Relaxed structures: Ba3SiO5

In Ba3SiO5, a fraction x of the Ba atoms was replaced by Ca. Every composition used one cell of 9 atoms with 3 of these sites, and the atoms and the lattice relaxed.

Ba3SiO5 (P-43m), relaxed in TM (VASP):
{"group": "P-43m", "cell": {"a": 5.476}, "sites": [["Ba", "3c", 0, 0.5, 0.5], ["O", "1b", 0.5, 0.5, 0.5], ["O", "4e", 0.1745, 0.1745, 0.1745], ["Si", "1a", 0, 0, 0]]}

Ba3SiO5 (P-43m), relaxed in LDA (SIESTA):
{"group": "P-43m", "cell": {"a": 5.392}, "sites": [["Ba", "3c", 0, 0.5, 0.5], ["O", "1b", 0.5, 0.5, 0.5], ["O", "4e", 0.1764, 0.1764, 0.1764], ["Si", "1a", 0, 0, 0]]}

Ba2CaSiO5 (P-42m), unstable to distortion according to a learned potential, relaxed in PBEsol (our DFT code):
{"group": "P-42m", "cell": {"a": 5.397, "c": 5.064}, "sites": [["Ba", "2f", 0, 0.5, 0.5], ["Ca", "1d", 0.5, 0.5, 0], ["O", "1b", 0.5, 0.5, 0.5], ["O", "4n", 0.1878, 0.1878, 0.8376], ["Si", "1a", 0, 0, 0]]}

Ba2CaSiO5 (P-42m), unstable to distortion according to a learned potential, relaxed in r2SCAN+D4 (our DFT code):
{"group": "P-42m", "cell": {"a": 5.419, "c": 5.082}, "sites": [["Ba", "2f", 0, 0.5, 0.5], ["Ca", "1d", 0.5, 0.5, 0], ["O", "1b", 0.5, 0.5, 0.5], ["O", "4n", 0.1862, 0.1862, 0.8396], ["Si", "1a", 0, 0, 0]]}

Ba2CaSiO5 (P-42m), unstable to distortion according to a learned potential, relaxed in TM (VASP):
{"group": "P-42m", "cell": {"a": 5.442, "c": 5.051}, "sites": [["Ba", "2f", 0, 0.5, 0.5], ["Ca", "1d", 0.5, 0.5, 0], ["O", "1b", 0.5, 0.5, 0.5], ["O", "4n", 0.1877, 0.1877, 0.8397], ["Si", "1a", 0, 0, 0]]}

Ba2CaSiO5 (P-42m), unstable to distortion according to a learned potential, relaxed in LDA (SIESTA):
{"group": "P-42m", "cell": {"a": 5.396, "c": 4.876}, "sites": [["Ba", "2f", 0, 0.5, 0.5], ["Ca", "1d", 0.5, 0.5, 0], ["O", "1b", 0.5, 0.5, 0.5], ["O", "4n", 0.191, 0.191, 0.8419], ["Si", "1a", 0, 0, 0]]}

BaCa2SiO5 (P-42m), unstable to distortion according to a learned potential, relaxed in PBEsol (our DFT code):
{"group": "P-42m", "cell": {"a": 5.064, "c": 5.244}, "sites": [["Ba", "1d", 0.5, 0.5, 0], ["Ca", "2f", 0, 0.5, 0.5], ["O", "1b", 0.5, 0.5, 0.5], ["O", "4n", 0.1772, 0.1772, 0.2], ["Si", "1a", 0, 0, 0]]}

BaCa2SiO5 (P-42m), unstable to distortion according to a learned potential, relaxed in r2SCAN+D4 (our DFT code):
{"group": "P-42m", "cell": {"a": 5.079, "c": 5.258}, "sites": [["Ba", "1d", 0.5, 0.5, 0], ["Ca", "2f", 0, 0.5, 0.5], ["O", "1b", 0.5, 0.5, 0.5], ["O", "4n", 0.1756, 0.1756, 0.1986], ["Si", "1a", 0, 0, 0]]}

Ca3SiO5 (P-43m), relaxed in r2SCAN+D4 (our DFT code):
{"group": "P-43m", "cell": {"a": 4.952}, "sites": [["Ca", "3c", 0, 0.5, 0.5], ["O", "1b", 0.5, 0.5, 0.5], ["O", "4e", 0.1894, 0.1894, 0.1894], ["Si", "1a", 0, 0, 0]]}

Ca3SiO5 (P-43m), relaxed in TM (VASP):
{"group": "P-43m", "cell": {"a": 4.978}, "sites": [["Ca", "3c", 0, 0.5, 0.5], ["O", "1b", 0.5, 0.5, 0.5], ["O", "4e", 0.1898, 0.1898, 0.1898], ["Si", "1a", 0, 0, 0]]}
